Relaxed structures: Ga2GeS

In Ga2GeS, every S atom was replaced by Se or Te. Each began in the structure of Ga2GeS, and the atoms and the lattice relaxed within its symmetry.

Ga2GeS (I-42d), relaxed in r2SCAN (our DFT code):
{"group": "I-42d", "cell": {"a": 5.582, "c": 11.332}, "sites": [["Ga", "8d", 0.2439, 0.75, 0.125], ["Ge", "4a", 0, 0, 0], ["S", "4b", 0, 0, 0.5]]}

Ga2GeS (I-42d), relaxed in PBEsol (our DFT code):
{"group": "I-42d", "cell": {"a": 5.572, "c": 11.294}, "sites": [["Ga", "8d", 0.2462, 0.75, 0.125], ["Ge", "4a", 0, 0, 0], ["S", "4b", 0, 0, 0.5]]}

Ga2GeS (I-42d), relaxed in BEEF-vdW (VASP):
{"group": "I-42d", "cell": {"a": 5.701, "c": 11.592}, "sites": [["Ga", "8d", 0.244, 0.75, 0.125], ["Ge", "4a", 0, 0, 0], ["S", "4b", 0, 0, 0.5]]}

Ga2GeS (I-42d), relaxed in r2SCAN+D3(BJ) (our DFT code):
{"group": "I-42d", "cell": {"a": 5.555, "c": 11.277}, "sites": [["Ga", "8d", 0.2444, 0.75, 0.125], ["Ge", "4a", 0, 0, 0], ["S", "4b", 0, 0, 0.5]]}

Ga2GeSe (I-42d), relaxed in PBEsol (our DFT code):
{"group": "I-42d", "cell": {"a": 5.718, "c": 11.555}, "sites": [["Ga", "8d", 0.2302, 0.75, 0.125], ["Ge", "4a", 0, 0, 0], ["Se", "4b", 0, 0, 0.5]]}

Ga2GeSe (I-42d), relaxed in BEEF-vdW (VASP):
{"group": "I-42d", "cell": {"a": 5.865, "c": 11.856}, "sites": [["Ga", "8d", 0.2283, 0.75, 0.125], ["Ge", "4a", 0, 0, 0], ["Se", "4b", 0, 0, 0.5]]}

Ga2GeTe (I-42d), relaxed in PBEsol (our DFT code):
{"group": "I-42d", "cell": {"a": 5.941, "c": 11.909}, "sites": [["Ga", "8d", 0.207, 0.75, 0.125], ["Ge", "4a", 0, 0, 0], ["Te", "4b", 0, 0, 0.5]]}

Ga2GeTe (I-42d), relaxed in BEEF-vdW (VASP):
{"group": "I-42d", "cell": {"a": 6.097, "c": 12.222}, "sites": [["Ga", "8d", 0.2057, 0.75, 0.125], ["Ge", "4a", 0, 0, 0], ["Te", "4b", 0, 0, 0.5]]}

Ga2GeTe (I-42d), relaxed in r2SCAN+D3(BJ) (our DFT code):
{"group": "I-42d", "cell": {"a": 5.931, "c": 11.877}, "sites": [["Ga", "8d", 0.2056, 0.75, 0.125], ["Ge", "4a", 0, 0, 0], ["Te", "4b", 0, 0, 0.5]]}

Ga2GeSe (I-42d), held on the lattice of Ga2GeS, relaxed in r2SCAN (our DFT code):
{"group": "I-42d", "cell": {"a": 5.582, "c": 11.332}, "sites": [["Ga", "8d", 0.2303, 0.75, 0.125], ["Ge", "4a", 0, 0, 0], ["Se", "4b", 0, 0, 0.5]]}

Ga2GeSe (I-42d), held on the lattice of Ga2GeS, relaxed in PBEsol (our DFT code):
{"group": "I-42d", "cell": {"a": 5.572, "c": 11.294}, "sites": [["Ga", "8d", 0.232, 0.75, 0.125], ["Ge", "4a", 0, 0, 0], ["Se", "4b", 0, 0, 0.5]]}

Ga2GeSe (I-42d), held on the lattice of Ga2GeS, relaxed in BEEF-vdW (VASP):
{"group": "I-42d", "cell": {"a": 5.701, "c": 11.592}, "sites": [["Ga", "8d", 0.2299, 0.75, 0.125], ["Ge", "4a", 0, 0, 0], ["Se", "4b", 0, 0, 0.5]]}
